Relaxed structures: ZrTiP2Cl2

In a sheet of ZrTiP2Cl2, every Ti atom was replaced by Mo, Sn or Hf. Each began in the structure of ZrTiP2Cl2, and the atoms and the in-plane lattice relaxed within its symmetry.

A sheet of ZrTiP2Cl2, relaxed in MS2 (VASP):
6
Lattice="3.5906 0 0 0 6.2136 0 0 0 16.0507" pbc="T T F"
Cl 0 4.194 6.509
Cl 1.795 0.985 6.55
Ti 0 0.004 8.225
Zr 1.795 3.101 8.205
P 0 1.978 9.539
P 1.795 5.271 9.483

A sheet of ZrTiP2Cl2, relaxed in LDA (SIESTA):
6
Lattice="3.4961 0 0 0 6.0545 0 0 0 16.0507" pbc="T T F"
Cl 0 4.086 6.521
Cl 1.748 0.968 6.553
Zr 1.748 3.026 8.195
Ti 0 6.049 8.202
P 1.748 5.153 9.488
P 0 1.908 9.552

A sheet of ZrMoP2Cl2, unstable to distortion according to a learned potential, relaxed in r2SCAN (our DFT code):
6
Lattice="3.4566 0 0 0 6.1807 0 0 0 16.0602" pbc="T T F"
Cl 1.728 0.911 6.411
Cl 0 4.031 6.507
Zr 1.728 2.926 8.154
Mo 0 0.287 8.289
P 1.728 5.257 9.33
P 0 2.041 9.792

A sheet of ZrMoP2Cl2, unstable to distortion according to a learned potential, relaxed in PBEsol (our DFT code):
6
Lattice="3.3643 0 0 0 6.036 0 0 0 16.0602" pbc="T T F"
Cl 1.682 0.911 6.373
Cl 0 4 6.529
Zr 1.682 2.825 8.146
Mo 0 0.274 8.239
P 1.682 5.122 9.355
P 0 1.958 9.841

A sheet of ZrMoP2Cl2, unstable to distortion according to a learned potential, relaxed in LDA (SIESTA):
6
Lattice="3.3399 0 0 0 5.9727 0 0 0 16.0602" pbc="T T F"
Cl 1.67 0.901 6.367
Cl 0 3.977 6.538
Zr 1.67 2.793 8.141
Mo 0 0.259 8.231
P 1.67 5.057 9.368
P 0 1.944 9.838

A sheet of ZrSnP2Cl2, relaxed in r2SCAN (our DFT code):
6
Lattice="3.8204 0 0 0 6.6876 0 0 0 16.0841" pbc="T T F"
Cl 1.91 1.273 6.31
Cl 0 4.389 6.43
Zr 1.91 3.17 7.769
Sn 0 0.083 9.102
P 0 2.493 9.422
P 1.91 5.311 9.526

A sheet of ZrSnP2Cl2, relaxed in PBEsol (our DFT code):
6
Lattice="3.7648 0 0 0 6.4988 0 0 0 16.0841" pbc="T T F"
Cl 1.882 1.136 6.361
Cl 0 4.317 6.404
Zr 1.882 3.093 7.726
Sn 0 0.09 9.082
P 0 2.52 9.423
P 1.882 5.09 9.564

A sheet of ZrSnP2Cl2, relaxed in LDA (SIESTA):
6
Lattice="3.7176 0 0 0 6.3711 0 0 0 16.0841" pbc="T T F"
Cl 1.859 1.041 6.439
Cl 0 4.327 6.388
Zr 1.859 3.079 7.696
Sn 0 0.058 9.018
P 0 2.508 9.396
P 1.859 4.915 9.621

A sheet of ZrHfP2Cl2, relaxed in r2SCAN (our DFT code):
6
Lattice="3.7065 0 0 0 6.4225 0 0 0 16.0961" pbc="T T F"
Cl 1.853 1.038 6.523
Cl 0 4.315 6.518
Hf 0 6.414 8.241
Zr 1.853 3.219 8.256
P 0 2.123 9.526
P 1.853 5.369 9.53

A sheet of ZrHfP2Cl2, relaxed in MS2 (VASP):
6
Lattice="3.6825 0 0 0 6.3818 0 0 0 16.0961" pbc="T T F"
Cl 1.841 1.029 6.522
Cl 0 4.291 6.513
Zr 1.841 3.198 8.25
Hf 0 6.374 8.238
P 0 2.106 9.536
P 1.841 5.338 9.536

A sheet of ZrHfP2Cl2, relaxed in LDA (SIESTA):
6
Lattice="3.5979 0 0 0 6.2361 0 0 0 16.0961" pbc="T T F"
Cl 1.799 1.009 6.529
Cl 0 4.189 6.521
Zr 1.799 3.125 8.229
Hf 0 6.229 8.221
P 0 2.059 9.548
P 1.799 5.215 9.547

A sheet of ZrSnP2Cl2, held on the lattice of ZrTiP2Cl2, relaxed in r2SCAN (our DFT code):
6
Lattice="3.6022 0 0 0 6.2356 0 0 0 16.0507" pbc="T T F"
Cl 1.801 1.133 5.935
Cl 0 4.3 6.413
Zr 1.801 2.885 7.545
Sn 0 0.335 9.008
P 0 2.761 9.729
P 1.801 4.174 9.88

A sheet of ZrSnP2Cl2, held on the lattice of ZrTiP2Cl2, relaxed in PBEsol (our DFT code):
6
Lattice="3.53 0 0 0 6.115 0 0 0 16.0507" pbc="T T F"
Cl 1.765 1.102 5.862
Cl 0 4.157 6.544
Zr 1.765 2.68 7.641
Sn 0 0.284 8.855
P 0 2.784 9.793
P 1.765 4.282 9.817

A sheet of ZrSnP2Cl2, held on the lattice of ZrTiP2Cl2, relaxed in LDA (SIESTA):
6
Lattice="3.4966 0 0 0 6.0541 0 0 0 16.0507" pbc="T T F"
Cl 1.748 1.086 5.867
Cl 0 4.134 6.56
Zr 1.748 2.645 7.654
Sn 0 0.259 8.794
P 0 2.748 9.816
P 1.748 4.263 9.82
